Relaxed structures: MgMoO4

In MgMoO4, one O atom in 32 (site 2 of 5) was replaced by Si or Ge. All runs used one cell of 48 atoms, in which the atoms and the lattice relaxed.

Si substituting for O (site 2 of 5) in MgMoO4 (C2/m), 1 in 32, spin-polarized, relaxed in HSE06:
48
Lattice="-3.0608 -4.5925 -6.8689 -3.0608 4.5925 -6.8689 10.3372 0 -0.2273" pbc="T T T"
O -4.682 0 -13.641
Mo 1.349 0 -13.147
Mg -4.789 0 -11.57
O 1.627 0 -11.385
O -3.3 -1.303 -11.067
O -3.3 1.303 -11.067
Mo 3.336 -2.182 -10.613
Mo 3.336 2.182 -10.613
Mo -2.05 -2.273 -10.367
Mo -2.05 2.273 -10.367
O -0.79 -1.322 -9.661
O -0.79 1.322 -9.661
Mg 0.708 0 -9.431
Si 3.57 0 -9.174
O 2.465 -1.29 -8.963
O 2.465 1.29 -8.963
O 5.866 -1.576 -7.407
O 5.866 1.576 -7.407
Mo 5.143 0 -7.265
O 0.732 0 -7.204
O 0.842 -3.16 -7.139
O 0.842 3.16 -7.139
Mg -3.047 -2.937 -7.028
Mg -3.047 2.937 -7.028
Mg 2.156 -1.633 -6.83
O -1.72 -1.412 -6.824
O -1.72 1.412 -6.824
Mg 2.156 1.633 -6.83
O 3.489 -3.193 -6.654
O 3.489 3.193 -6.654
O 3.417 0 -6.42
Mo -0.878 0 -6.319
O 7.194 -3.081 -5.214
O 7.194 3.081 -5.214
O 1.813 -1.418 -4.792
O 1.813 1.418 -4.792
O -0.796 0 -4.571
Mg 3.517 0 -4.395
O 4.941 -1.538 -4.213
O 4.941 1.538 -4.213
O 7.564 -1.41 -2.987
O 7.564 1.41 -2.987
Mg 9.034 0 -2.781
O 2.915 0 -2.478
O 0.217 -1.384 -2.197
O 0.217 1.384 -2.197
Mo 3.069 0 -0.747
O 8.951 0 -0.497

Si substituting for O (site 2 of 5) in MgMoO4 (C2/m), 1 in 32, spin-polarized, relaxed in PBEsol:
48
Lattice="-3.0365 -4.5886 -6.8572 -3.0365 4.5886 -6.8572 10.3201 0 -0.2558" pbc="T T T"
O -4.656 0 -13.604
Mo 1.416 0 -13.134
Mg -4.77 0 -11.518
O 1.709 0 -11.353
O -3.276 -1.306 -11.071
O -3.276 1.306 -11.071
Mo 3.333 -2.17 -10.623
Mo 3.333 2.17 -10.623
O -0.753 -1.322 -9.649
O -0.753 1.322 -9.649
Mg 0.749 0 -9.418
Si 3.624 0 -9.195
O 2.479 -1.294 -8.963
O 2.479 1.294 -8.963
O 5.88 -1.587 -7.418
O 5.88 1.587 -7.418
Mo 5.154 0 -7.271
O 0.774 0 -7.213
O 0.861 -3.145 -7.132
O 0.861 3.145 -7.132
Mg -3.01 -2.942 -7.021
Mg -3.01 2.942 -7.021
Mg 2.181 -1.632 -6.848
O -1.687 -1.423 -6.813
O -1.687 1.423 -6.813
Mg 2.181 1.632 -6.848
O 3.517 -3.181 -6.648
O 3.517 3.181 -6.648
O 3.431 0 -6.429
Mo -0.834 0 -6.305
O 7.175 -3.081 -5.245
O 7.175 3.081 -5.245
O 1.834 -1.402 -4.814
O 1.834 1.402 -4.814
O -0.749 0 -4.541
Mg 3.493 0 -4.403
O 4.903 -1.537 -4.228
O 4.903 1.537 -4.228
Mo 1.019 -2.303 -3.506
Mo 1.019 2.303 -3.506
O 7.548 -1.403 -3.01
O 7.548 1.403 -3.01
Mg 9.018 0 -2.797
O 2.878 0 -2.49
O 0.218 -1.376 -2.186
O 0.218 1.376 -2.186
Mo 3.05 0 -0.745
O 8.951 0 -0.547

Si substituting for O (site 2 of 5) in MgMoO4 (C2/m), 1 in 32, spin-polarized, relaxed in r2SCAN:
48
Lattice="-3.035 -4.5853 -6.8499 -3.035 4.5853 -6.8499 10.3253 0 -0.2601" pbc="T T T"
O -4.648 0 -13.594
Mo 1.405 0 -13.136
Mg -4.757 0 -11.521
O 1.683 0 -11.357
O -3.273 -1.306 -11.056
O -3.273 1.306 -11.056
Mo 3.351 -2.179 -10.612
Mo 3.351 2.179 -10.612
Mo -2.011 -2.282 -10.351
Mo -2.011 2.282 -10.351
O -0.741 -1.325 -9.638
O -0.741 1.325 -9.638
Mg 0.748 0 -9.412
Si 3.609 0 -9.177
O 2.488 -1.288 -8.95
O 2.488 1.288 -8.95
O 5.886 -1.594 -7.411
O 5.886 1.594 -7.411
Mo 5.171 0 -7.263
O 0.769 0 -7.206
O 0.859 -3.14 -7.13
O 0.859 3.14 -7.13
Mg -3.012 -2.94 -7.009
Mg -3.012 2.94 -7.009
Mg 2.18 -1.628 -6.839
O -1.687 -1.423 -6.809
O -1.687 1.423 -6.809
Mg 2.18 1.628 -6.839
O 3.512 -3.176 -6.663
O 3.512 3.176 -6.663
O 3.434 0 -6.427
Mo -0.839 0 -6.299
O 7.193 -3.078 -5.24
O 7.193 3.078 -5.24
O 1.833 -1.403 -4.81
O 1.833 1.403 -4.81
O -0.758 0 -4.535
Mg 3.501 0 -4.407
O 4.916 -1.532 -4.234
O 4.916 1.532 -4.234
O 7.562 -1.399 -2.996
O 7.562 1.399 -2.996
Mg 9.03 0 -2.79
O 2.883 0 -2.497
O 0.225 -1.376 -2.182
O 0.225 1.376 -2.182
Mo 3.054 0 -0.753
O 8.953 0 -0.547

Si substituting for O (site 2 of 5) in MgMoO4 (C2/m), 1 in 32, spin-polarized, relaxed in r2SCAN+rVV10:
48
Lattice="-3.0115 -4.5677 -6.8158 -3.0115 4.5677 -6.8158 10.2881 0 -0.2778" pbc="T T T"
O -4.611 0 -13.522
Mo 1.433 0 -13.083
Mg -4.729 0 -11.451
O 1.715 0 -11.302
O -3.247 -1.303 -11.01
O -3.247 1.303 -11.01
Mo 3.349 -2.172 -10.575
Mo 3.349 2.172 -10.575
O -0.712 -1.324 -9.594
O -0.712 1.324 -9.594
Mg 0.769 0 -9.37
Si 3.624 0 -9.141
O 2.499 -1.286 -8.913
O 2.499 1.286 -8.913
O 5.877 -1.597 -7.396
O 5.877 1.597 -7.396
O 0.786 0 -7.184
Mo 5.177 0 -7.228
O 0.867 -3.122 -7.1
O 0.867 3.122 -7.1
Mg -2.983 -2.933 -6.976
Mg -2.983 2.933 -6.976
Mg 2.188 -1.62 -6.82
O -1.664 -1.422 -6.78
O -1.664 1.422 -6.78
Mg 2.188 1.62 -6.82
O 3.515 -3.16 -6.642
O 3.515 3.16 -6.642
O 3.435 0 -6.41
Mo -0.816 0 -6.269
O 7.17 -3.064 -5.234
O 7.17 3.064 -5.234
O 1.833 -1.392 -4.802
O 1.833 1.392 -4.802
O -0.739 0 -4.505
Mg 3.484 0 -4.397
O 4.888 -1.527 -4.232
O 4.888 1.527 -4.232
Mo 1.027 -2.289 -3.49
Mo 1.027 2.289 -3.49
O 7.536 -1.39 -2.989
O 7.536 1.39 -2.989
Mg 9 0 -2.788
O 2.858 0 -2.497
O 0.231 -1.367 -2.17
O 0.231 1.367 -2.17
Mo 3.038 0 -0.754
O 8.925 0 -0.568

Ge substituting for O (site 2 of 5) in MgMoO4 (C2/m), 1 in 32, spin-polarized, relaxed in HSE06:
48
Lattice="-3.0675 -4.6161 -6.8715 -3.0675 4.6161 -6.8715 10.3065 0 -0.2015" pbc="T T T"
O -4.712 0 -13.626
Mo 1.305 0 -13.149
Mg -4.818 0 -11.565
O 1.586 0 -11.392
O -3.324 -1.301 -11.055
O -3.324 1.301 -11.055
Mo -2.066 -2.269 -10.363
Mo -2.066 2.269 -10.363
O -0.798 -1.32 -9.67
O -0.798 1.32 -9.67
Mg 0.741 0 -9.429
Ge 3.785 0 -9.225
O 2.427 -1.345 -8.99
O 2.427 1.345 -8.99
O 5.839 -1.581 -7.31
O 5.839 1.581 -7.31
O 0.722 0 -7.209
O 0.816 -3.182 -7.13
Mo 5.137 0 -7.123
O 0.816 3.182 -7.13
Mg -3.05 -2.951 -7.017
Mg -3.05 2.951 -7.017
Mg 2.135 -1.641 -6.86
Mg 2.135 1.641 -6.86
O -1.726 -1.415 -6.821
O -1.726 1.415 -6.821
O 3.457 -3.213 -6.656
O 3.457 3.213 -6.656
O 3.367 0 -6.399
Mo -0.884 0 -6.319
O 7.138 -3.085 -5.172
O 7.138 3.085 -5.172
O 1.786 -1.435 -4.79
O 1.786 1.435 -4.79
O -0.802 0 -4.571
Mg 3.422 0 -4.387
O 4.911 -1.494 -4.234
O 4.911 1.494 -4.234
Mo 6.333 -2.381 -3.718
Mo 6.333 2.381 -3.718
O 7.516 -1.388 -2.977
O 7.516 1.388 -2.977
Mg 9.015 0 -2.754
O 2.888 0 -2.462
O 0.212 -1.404 -2.188
O 0.212 1.404 -2.188
Mo 3.052 0 -0.732
O 8.93 0 -0.482

Ge substituting for O (site 2 of 5) in MgMoO4 (C2/m), 1 in 32, spin-polarized, relaxed in PBEsol:
48
Lattice="-3.0473 -4.6122 -6.8523 -3.0473 4.6122 -6.8523 10.2984 0 -0.2276" pbc="T T T"
O -4.694 0 -13.578
Mo 1.361 0 -13.126
Mg -4.796 0 -11.51
O 1.658 0 -11.354
O -3.301 -1.302 -11.045
O -3.301 1.302 -11.045
Mo -2.037 -2.281 -10.346
Mo -2.037 2.281 -10.346
O -0.76 -1.321 -9.648
O -0.76 1.321 -9.648
Mg 0.781 0 -9.41
Ge 3.87 0 -9.233
O 2.434 -1.351 -8.983
O 2.434 1.351 -8.983
O 5.858 -1.59 -7.292
O 5.858 1.59 -7.292
O 0.757 0 -7.213
O 0.831 -3.168 -7.118
Mo 5.147 0 -7.102
O 0.831 3.168 -7.118
Mg -3.019 -2.956 -6.997
Mg -3.019 2.956 -6.997
Mg 2.155 -1.64 -6.872
Mg 2.155 1.64 -6.872
O -1.699 -1.427 -6.803
O -1.699 1.427 -6.803
O 3.48 -3.2 -6.651
O 3.48 3.2 -6.651
O 3.369 0 -6.409
Mo -0.847 0 -6.3
O 7.132 -3.089 -5.184
O 7.132 3.089 -5.184
O 1.803 -1.421 -4.809
O 1.803 1.421 -4.809
O -0.76 0 -4.537
Mg 3.408 0 -4.395
O 4.89 -1.483 -4.257
O 4.89 1.483 -4.257
Mo 6.313 -2.388 -3.725
Mo 6.313 2.388 -3.725
O 7.507 -1.379 -2.985
O 7.507 1.379 -2.985
Mg 9.008 0 -2.764
O 2.855 0 -2.477
O 0.214 -1.397 -2.173
O 0.214 1.397 -2.173
Mo 3.034 0 -0.734
O 8.937 0 -0.524

Ge substituting for O (site 2 of 5) in MgMoO4 (C2/m), 1 in 32, spin-polarized, relaxed in r2SCAN:
48
Lattice="-3.0418 -4.609 -6.8482 -3.0418 4.609 -6.8482 10.2957 0 -0.2346" pbc="T T T"
O -4.678 0 -13.573
Mo 1.36 0 -13.128
Mg -4.783 0 -11.512
O 1.647 0 -11.357
O -3.296 -1.303 -11.036
O -3.296 1.303 -11.036
Mo -2.027 -2.277 -10.339
Mo -2.027 2.277 -10.339
O -0.745 -1.324 -9.643
O -0.745 1.324 -9.643
Mg 0.783 0 -9.406
Ge 3.842 0 -9.221
O 2.451 -1.344 -8.972
O 2.451 1.344 -8.972
O 5.858 -1.597 -7.305
O 5.858 1.597 -7.305
O 0.756 0 -7.21
O 0.833 -3.163 -7.118
Mo 5.163 0 -7.104
O 0.833 3.163 -7.118
Mg -3.017 -2.955 -6.992
Mg -3.017 2.955 -6.992
Mg 2.157 -1.636 -6.864
Mg 2.157 1.636 -6.864
O -1.697 -1.426 -6.804
O -1.697 1.426 -6.804
O 3.477 -3.196 -6.658
O 3.477 3.196 -6.658
O 3.377 0 -6.405
Mo -0.849 0 -6.298
O 7.142 -3.083 -5.19
O 7.142 3.083 -5.19
O 1.801 -1.421 -4.807
O 1.801 1.421 -4.807
O -0.769 0 -4.535
Mg 3.412 0 -4.399
O 4.892 -1.484 -4.262
O 4.892 1.484 -4.262
Mo 6.324 -2.377 -3.73
Mo 6.324 2.377 -3.73
O 7.517 -1.378 -2.979
O 7.517 1.378 -2.979
Mg 9.011 0 -2.764
O 2.858 0 -2.484
O 0.22 -1.396 -2.172
O 0.22 1.396 -2.172
Mo 3.037 0 -0.74
O 8.932 0 -0.527

Ge substituting for O (site 2 of 5) in MgMoO4 (C2/m), 1 in 32, spin-polarized, relaxed in r2SCAN+rVV10:
48
Lattice="-3.0158 -4.5908 -6.8124 -3.0158 4.5908 -6.8124 10.2584 0 -0.2558" pbc="T T T"
O -4.637 0 -13.5
Mo 1.392 0 -13.073
Mg -4.749 0 -11.444
O 1.685 0 -11.3
O -3.264 -1.299 -10.988
O -3.264 1.299 -10.988
Mo -1.996 -2.273 -10.293
Mo -1.996 2.273 -10.293
O -0.711 -1.323 -9.598
O -0.711 1.323 -9.598
Mg 0.807 0 -9.365
Ge 3.863 0 -9.183
O 2.465 -1.34 -8.934
O 2.465 1.34 -8.934
O 5.85 -1.6 -7.289
O 5.85 1.6 -7.289
O 0.772 0 -7.187
O 0.843 -3.144 -7.087
Mo 5.169 0 -7.062
O 0.843 3.144 -7.087
Mg -2.988 -2.947 -6.958
Mg -2.988 2.947 -6.958
Mg 2.165 -1.628 -6.843
O -1.673 -1.426 -6.777
O -1.673 1.426 -6.777
Mg 2.165 1.628 -6.843
O 3.482 -3.18 -6.636
O 3.482 3.18 -6.636
O 3.377 0 -6.389
Mo -0.828 0 -6.269
O 7.123 -3.069 -5.186
O 7.123 3.069 -5.186
O 1.801 -1.409 -4.8
O 1.801 1.409 -4.8
O -0.753 0 -4.506
Mg 3.4 0 -4.39
O 4.869 -1.478 -4.266
O 4.869 1.478 -4.266
Mo 6.301 -2.369 -3.729
Mo 6.301 2.369 -3.729
O 7.493 -1.371 -2.973
O 7.493 1.371 -2.973
Mg 8.982 0 -2.766
O 2.837 0 -2.485
O 0.227 -1.387 -2.16
O 0.227 1.387 -2.16
Mo 3.022 0 -0.742
O 8.903 0 -0.552
